Relaxed structures: SbF3

In SbF3, every Sb atom was replaced by P, As or Bi. Each began in the structure of SbF3, and the atoms and the lattice relaxed within its symmetry.

SbF3 (Ama2), relaxed in HSE06+D3 (VASP) (doubtful: two programs disagree under rVV10):
{"group": "Ama2", "cell": {"a": 7.066, "b": 7.455, "c": 5.015}, "sites": [["F", "4b", 0.25, 0.4536, 0.1524], ["F", "8c", 0.064, 0.2987, 0.7392], ["Sb", "4b", 0.25, 0.2109, 0.0018]]}

SbF3 (Ama2), relaxed in rVV10 (our DFT code) (doubtful: two programs disagree under rVV10):
{"group": "Ama2", "cell": {"a": 7.204, "b": 7.345, "c": 4.79}, "sites": [["F", "4b", 0.25, 0.4697, 0.1655], ["F", "8c", 0.0676, 0.3083, 0.7274], ["Sb", "4b", 0.25, 0.2093, 0.0123]]}

SbF3 (Ama2), relaxed in r2SCAN+D3(BJ) (our DFT code) (doubtful: two programs disagree under rVV10):
{"group": "Ama2", "cell": {"a": 7.204, "b": 7.342, "c": 4.802}, "sites": [["F", "4b", 0.25, 0.4589, 0.153], ["F", "8c", 0.0704, 0.2937, 0.7338], ["Sb", "4b", 0.25, 0.2072, 0.012]]}

SbF3 (Ama2), relaxed in BEEF-vdW (VASP):
{"group": "Ama2", "cell": {"a": 7.283, "b": 7.717, "c": 5.163}, "sites": [["F", "4b", 0.25, 0.4556, 0.1542], ["F", "8c", 0.0651, 0.3057, 0.7413], ["Sb", "4b", 0.25, 0.2215, 0.9959]]}

PF3 (Ama2), relaxed in HSE06+D3 (VASP):
{"group": "Ama2", "cell": {"a": 8.022, "b": 8.093, "c": 4.502}, "sites": [["F", "4b", 0.25, 0.0173, 0.3745], ["F", "8c", 0.1032, 0.167, 0.7398], ["P", "4b", 0.25, 0.1963, 0.5134]]}

PF3 (Ama2), relaxed in rVV10 (our DFT code):
{"group": "Ama2", "cell": {"a": 7.812, "b": 8.055, "c": 4.307}, "sites": [["F", "4b", 0.25, 0.0061, 0.3627], ["F", "8c", 0.096, 0.1626, 0.7495], ["P", "4b", 0.25, 0.1919, 0.5057]]}

PF3 (Ama2), relaxed in r2SCAN+D3(BJ) (our DFT code):
{"group": "Ama2", "cell": {"a": 7.965, "b": 7.991, "c": 4.357}, "sites": [["F", "4b", 0.25, 0.0149, 0.3705], ["F", "8c", 0.1019, 0.17, 0.7442], ["P", "4b", 0.25, 0.1981, 0.5086]]}

PF3 (Ama2), relaxed in BEEF-vdW (VASP):
{"group": "Ama2", "cell": {"a": 7.986, "b": 8.422, "c": 4.433}, "sites": [["F", "4b", 0.25, 0.0006, 0.3743], ["F", "8c", 0.0997, 0.1541, 0.743], ["P", "4b", 0.25, 0.1784, 0.5071]]}

PF3 (Ama2), relaxed in LDA (CP2K):
{"group": "Ama2", "cell": {"a": 7.532, "b": 7.673, "c": 4.173}, "sites": [["F", "4b", 0.25, 0.0099, 0.3532], ["F", "8c", 0.0928, 0.1659, 0.7539], ["P", "4b", 0.25, 0.2007, 0.5065]]}

AsF3 (Ama2), relaxed in HSE06+D3 (VASP):
{"group": "Ama2", "cell": {"a": 7.204, "b": 7.463, "c": 5.092}, "sites": [["As", "4b", 0.25, 0.2422, 0.9764], ["F", "4b", 0.25, 0.4484, 0.1395], ["F", "8c", 0.0754, 0.308, 0.7584]]}

AsF3 (Ama2), relaxed in rVV10 (our DFT code):
{"group": "Ama2", "cell": {"a": 7.069, "b": 7.363, "c": 4.964}, "sites": [["As", "4b", 0.25, 0.2432, 0.9796], ["F", "4b", 0.25, 0.4572, 0.1546], ["F", "8c", 0.069, 0.3157, 0.7492]]}

AsF3 (Ama2), relaxed in r2SCAN+D3(BJ) (our DFT code):
{"group": "Ama2", "cell": {"a": 7.228, "b": 7.317, "c": 4.994}, "sites": [["As", "4b", 0.25, 0.2389, 0.9809], ["F", "4b", 0.25, 0.4521, 0.1383], ["F", "8c", 0.0768, 0.3032, 0.7567]]}

AsF3 (Ama2), relaxed in BEEF-vdW (VASP):
{"group": "Ama2", "cell": {"a": 7.524, "b": 7.75, "c": 5.109}, "sites": [["As", "4b", 0.25, 0.2527, 0.9755], ["F", "4b", 0.25, 0.4537, 0.1477], ["F", "8c", 0.0785, 0.317, 0.7547]]}

AsF3 (Ama2), relaxed in LDA (CP2K):
{"group": "Ama2", "cell": {"a": 6.703, "b": 7.036, "c": 4.814}, "sites": [["As", "4b", 0.25, 0.2346, 0.983], ["F", "4b", 0.25, 0.4581, 0.1572], ["F", "8c", 0.0635, 0.3153, 0.7462]]}

BiF3 (Cmcm), relaxed in PBEsol+D3(BJ) (VASP):
{"group": "Cmcm", "cell": {"a": 3.771, "b": 7.772, "c": 7.182}, "sites": [["Bi", "4c", 0, 0.2551, 0.75], ["F", "4c", 0, 0.0364, 0.25], ["F", "8f", 0, 0.3399, 0.072]]}

BiF3 (Cmcm), relaxed in BEEF-vdW (VASP):
{"group": "Cmcm", "cell": {"a": 3.878, "b": 8.157, "c": 7.375}, "sites": [["Bi", "4c", 0, 0.2393, 0.75], ["F", "4c", 0, 0.0361, 0.25], ["F", "8f", 0, 0.3361, 0.0709]]}

BiF3 (Cmcm), relaxed in vdW-DF-C09 (SIESTA):
{"group": "Cmcm", "cell": {"a": 3.825, "b": 7.808, "c": 7.238}, "sites": [["Bi", "4c", 0, 0.2618, 0.75], ["F", "4c", 0, 0.038, 0.25], ["F", "8f", 0, 0.3424, 0.0728]]}
